Relaxed structures: SiO2

Films of SiO2 with (110) faces were cut to different thicknesses. Each has the bulk's composition, and bare surfaces. The in-plane lattice was held at the bulk's, and all atoms relaxed.

The (110) surface of SiO2 (P42/mnm), 5.9 Å film, relaxed in PBEsol (GPAW):
12
Lattice="5.9529 0 0 0 2.6935 0 0 0 18.2685" pbc="T T F"
O 0 0 6.365
Si 0 1.347 7.356
O 1.868 1.347 7.538
O 4.085 1.347 7.538
Si 2.976 0 7.885
O 0 0 8.705
O 2.976 0 9.563
Si 0 0 10.383
O 1.108 1.347 10.73
O 4.845 1.347 10.73
Si 2.976 1.347 10.912
O 2.976 0 11.903

The (110) surface of SiO2 (P42/mnm), 8.9 Å film, relaxed in PBEsol (GPAW):
18
Lattice="5.9529 0 0 0 2.6935 0 0 0 21.2341" pbc="T T F"
O 0 0 6.469
Si 0 1.347 7.482
O 1.878 1.347 7.506
O 4.075 1.347 7.506
Si 2.976 0 7.758
O 0 0 8.802
O 2.976 0 9.467
Si 0 0 10.617
O 1.187 1.347 10.617
Si 2.976 1.347 10.617
O 4.766 1.347 10.617
O 2.976 0 11.767
O 0 0 12.432
Si 2.976 0 13.476
O 1.878 1.347 13.728
O 4.075 1.347 13.728
Si 0 1.347 13.752
O 0 0 14.765

The (110) surface of SiO2 (P42/mnm), 11.9 Å film, relaxed in PBEsol (GPAW):
24
Lattice="5.9529 0 0 0 2.6935 0 0 0 24.1997" pbc="T T F"
O 0 0 6.407
Si 0 1.347 7.413
O 1.875 1.347 7.508
O 4.078 1.347 7.508
Si 2.976 0 7.794
O 0 0 8.737
O 2.976 0 9.496
Si 0 0 10.493
O 1.165 1.347 10.591
O 4.788 1.347 10.591
Si 2.976 1.347 10.696
O 2.976 0 11.81
O 0 0 12.39
Si 0 1.347 13.504
O 1.811 1.347 13.609
O 4.142 1.347 13.609
Si 2.976 0 13.707
O 0 0 14.704
O 2.976 0 15.463
Si 0 0 16.406
O 1.101 1.347 16.692
O 4.852 1.347 16.692
Si 2.976 1.347 16.786
O 2.976 0 17.793
